Relaxed structures: Sc4AuGa3

One point defect at a time was put into Sc4AuGa3: Sc vacancy (next to 1 Au and 6 Ga); Ga-on-Sc antisite (next to 2 Au and 5 Ga); Sc interstitial. The perfect cell has 32 atoms. Its lattice was held, and the atoms relaxed.

Sc4AuGa3 (Pmm2), relaxed in r2SCAN:
{"group": "Pmm2", "cell": {"a": 3.626, "b": 4.154, "c": 10.492}, "sites": [["Au", "1a", 0, 0, 0.2671], ["Ga", "1b", 0, 0.5, 0.4346], ["Ga", "1c", 0.5, 0, 0.7717], ["Ga", "1d", 0.5, 0.5, 0.9268], ["Sc", "1a", 0, 0, 0.9974], ["Sc", "1b", 0, 0.5, 0.7022], ["Sc", "1c", 0.5, 0, 0.4928], ["Sc", "1d", 0.5, 0.5, 0.2052]]}

Sc4AuGa3 (Pmm2), relaxed in PBEsol:
{"group": "Pmm2", "cell": {"a": 3.522, "b": 4.169, "c": 10.459}, "sites": [["Au", "1a", 0, 0, 0.2689], ["Ga", "1b", 0, 0.5, 0.433], ["Ga", "1c", 0.5, 0, 0.7721], ["Ga", "1d", 0.5, 0.5, 0.9267], ["Sc", "1a", 0, 0, 0.9999], ["Sc", "1b", 0, 0.5, 0.6994], ["Sc", "1c", 0.5, 0, 0.4949], ["Sc", "1d", 0.5, 0.5, 0.203]]}

A neutral Sc vacancy (next to 1 Au and 6 Ga) in Sc4AuGa3 (Pmm2), 32-atom cell, relaxed in r2SCAN:
{"group": "Fmm2", "cell": {"a": 8.307, "b": 14.505, "c": 20.983}, "sites": [["Au", "4a", 0, 0, 0.3669], ["Au", "4a", 0, 0, 0.8621], ["Au", "8c", 0, 0.2495, 0.3671], ["Ga", "8b", 0.25, 0.25, 0.2827], ["Ga", "8c", 0, 0.1237, 0.6147], ["Ga", "8c", 0, 0.1259, 0.113], ["Ga", "8d", 0.246, 0, 0.2832], ["Ga", "16e", 0.2411, 0.1136, 0.0362], ["Sc", "4a", 0, 0, 0.5013], ["Sc", "8b", 0.25, 0.25, 0.1465], ["Sc", "8c", 0, 0.1242, 0.2524], ["Sc", "8c", 0, 0.1253, 0.7542], ["Sc", "8c", 0, 0.2435, 0.5022], ["Sc", "8d", 0.2489, 0, 0.652], ["Sc", "16e", 0.2475, 0.1235, 0.8982]]}

A neutral Sc vacancy (next to 1 Au and 6 Ga) in Sc4AuGa3 (Pmm2), 32-atom cell, relaxed in PBEsol:
{"group": "Fmm2", "cell": {"a": 8.338, "b": 14.089, "c": 20.919}, "sites": [["Au", "4a", 0, 0, 0.3663], ["Au", "4a", 0, 0, 0.8629], ["Au", "8c", 0, 0.2484, 0.366], ["Ga", "8b", 0.25, 0.25, 0.2828], ["Ga", "8c", 0, 0.1228, 0.6142], ["Ga", "8c", 0, 0.126, 0.1132], ["Ga", "8d", 0.2469, 0, 0.2851], ["Ga", "16e", 0.2378, 0.1085, 0.0357], ["Sc", "4a", 0, 0, 0.4998], ["Sc", "8b", 0.25, 0.25, 0.1466], ["Sc", "8c", 0, 0.124, 0.2515], ["Sc", "8c", 0, 0.1247, 0.7527], ["Sc", "8c", 0, 0.2424, 0.5013], ["Sc", "8d", 0.2479, 0, 0.6547], ["Sc", "16e", 0.2466, 0.1241, 0.8991]]}

A neutral Ga-on-Sc antisite (next to 2 Au and 5 Ga) in Sc4AuGa3 (Pmm2), 32-atom cell, relaxed in r2SCAN:
{"group": "Fmm2", "cell": {"a": 8.307, "b": 14.505, "c": 20.983}, "sites": [["Au", "8c", 0, 0.1198, 0.7426], ["Au", "8c", 0, 0.1258, 0.2421], ["Ga", "4a", 0, 0, 0.1128], ["Ga", "4a", 0, 0, 0.4908], ["Ga", "4a", 0, 0, 0.9839], ["Ga", "8b", 0.25, 0.25, 0.4117], ["Ga", "8c", 0, 0.2478, 0.4901], ["Ga", "8d", 0.2468, 0, 0.4125], ["Ga", "16e", 0.2441, 0.1205, 0.158], ["Sc", "4a", 0, 0, 0.6286], ["Sc", "8b", 0.25, 0.25, 0.2717], ["Sc", "8c", 0, 0.1255, 0.3768], ["Sc", "8c", 0, 0.1258, 0.8774], ["Sc", "8c", 0, 0.2481, 0.6294], ["Sc", "8d", 0.2446, 0, 0.2744], ["Sc", "16e", 0.2451, 0.1248, 0.0247]]}

A neutral Ga-on-Sc antisite (next to 2 Au and 5 Ga) in Sc4AuGa3 (Pmm2), 32-atom cell, relaxed in PBEsol:
{"group": "Fmm2", "cell": {"a": 8.338, "b": 14.089, "c": 20.919}, "sites": [["Au", "8c", 0, 0.1201, 0.9916], ["Au", "8c", 0, 0.1238, 0.491], ["Ga", "4a", 0, 0, 0.2334], ["Ga", "4a", 0, 0, 0.3617], ["Ga", "4a", 0, 0, 0.7405], ["Ga", "8b", 0.25, 0.25, 0.1617], ["Ga", "8c", 0, 0.2472, 0.74], ["Ga", "8d", 0.2467, 0, 0.6626], ["Ga", "16e", 0.245, 0.1189, 0.4089], ["Sc", "4a", 0, 0, 0.8766], ["Sc", "8b", 0.25, 0.25, 0.0225], ["Sc", "8c", 0, 0.1255, 0.6253], ["Sc", "8c", 0, 0.1258, 0.1261], ["Sc", "8c", 0, 0.2483, 0.8789], ["Sc", "8d", 0.2464, 0, 0.5261], ["Sc", "16e", 0.2448, 0.1249, 0.2762]]}

A neutral Sc interstitial in Sc4AuGa3 (Pmm2), 32-atom cell, relaxed in r2SCAN:
{"group": "Fmm2", "cell": {"a": 8.307, "b": 14.505, "c": 20.983}, "sites": [["Au", "8c", 0, 0.1151, 0.7314], ["Au", "8c", 0, 0.1278, 0.2403], ["Ga", "4a", 0, 0, 0.492], ["Ga", "4a", 0, 0, 0.9853], ["Ga", "8b", 0.25, 0.25, 0.4048], ["Ga", "8c", 0, 0.247, 0.4796], ["Ga", "8d", 0.2493, 0, 0.4067], ["Ga", "16e", 0.2264, 0.1526, 0.1567], ["Sc", "4a", 0, 0, 0.1258], ["Sc", "8b", 0.25, 0.25, 0.272], ["Sc", "8c", 0, 0.1219, 0.3723], ["Sc", "8c", 0, 0.1235, 0.8711], ["Sc", "8c", 0, 0.2278, 0.6129], ["Sc", "8d", 0.1442, 0, 0.6194], ["Sc", "8d", 0.2489, 0, 0.2694], ["Sc", "16e", 0.2417, 0.1278, 0.0158]]}

A neutral Sc interstitial in Sc4AuGa3 (Pmm2), 32-atom cell, relaxed in PBEsol:
{"group": "Fmm2", "cell": {"a": 8.338, "b": 14.089, "c": 20.919}, "sites": [["Au", "8c", 0, 0.1155, 0.9919], ["Au", "8c", 0, 0.1303, 0.5016], ["Ga", "4a", 0, 0, 0.2477], ["Ga", "4a", 0, 0, 0.7539], ["Ga", "8b", 0.25, 0.25, 0.1672], ["Ga", "8c", 0, 0.2479, 0.7413], ["Ga", "8d", 0.2496, 0, 0.6684], ["Ga", "16e", 0.2281, 0.1543, 0.4197], ["Sc", "4a", 0, 0, 0.3882], ["Sc", "8b", 0.25, 0.25, 0.0358], ["Sc", "8c", 0, 0.1221, 0.6333], ["Sc", "8c", 0, 0.1232, 0.1313], ["Sc", "8c", 0, 0.2291, 0.8735], ["Sc", "8d", 0.1432, 0, 0.8809], ["Sc", "8d", 0.2471, 0, 0.5314], ["Sc", "16e", 0.2426, 0.1283, 0.2789]]}
